Monoclinic CrNbCN from first principles

CrNbCN was built from VNbCN (C2/m; itself made from NbN by substitution) by replacing V by Cr.

How was it computed?
We optimised the atoms and lattice with plane-wave r2SCAN in VASP, keeping the symmetry. For comparison we relaxed it with PBEsol (VASP) and the machine-learned potential MACE-MPA-0.

Computing times, on virtual CPUs of a shared Intel Xeon server
Method | k-points | One run
r2SCAN (VASP) | 13×13×7 | not given
r2SCAN (GPAW) | 13×13×7 | 30 min on 8 CPUs
PBEsol (VASP) | 13×13×7 | not given
MACE-MPA-0 | n/a | under 1 s on 1 CPU
One run is the wall time to compute the 8-atom cell from scratch, at fixed geometry with those k-points, plus any analysis of its bands, orbitals and charges, which differs between methods.

r2SCAN tends to overstate a metal's moments. The formation energy's elemental references include diamond-cubic C. Bulk CrNbCN was computed with parallel spins. At its relaxed geometry under PBEsol, one antiparallel start ends within 15 meV per magnetic atom, so the true order is left open. That test may not hold for r2SCAN, which finds much larger moments.

Where are the atoms?
The crystal is monoclinic (C2/m). Its primitive cell in extended XYZ format, in Å:
8
Lattice="5.1086 -1.5419 0.0494 5.1086 1.5419 0.0494 -0.8789 0 5.1233" pbc="T T T"
C 6.948 0 3.988
C 2.39 0 1.234
N 5.109 0 0.049
N -0.439 0 2.562
Cr 8.794 0 0.763
Cr 0.545 0 4.459
Nb 6.091 0 1.914
Nb 3.247 0 3.308

What is known of its stability?
At 0 K, MACE-MPA-0 finds it unstable, with imaginary vibration at the zone centre (down to 214i cm⁻¹).

What does the calculation predict?
Formation energy (eV/atom): r2SCAN gives −0.672, PBEsol gives −0.577, MACE-MPA-0 gives −0.460
Spin moment per atom (μB): r2SCAN gives 0.55, PBEsol gives 0.12
Volume per atom (Å³): r2SCAN gives 10.11, PBEsol gives 9.73, MACE-MPA-0 gives 9.69
Bulk modulus (GPa): MACE-MPA-0 gives 209

It has no band gap in r2SCAN, and the states at the Fermi level are mainly Nb d and Cr d.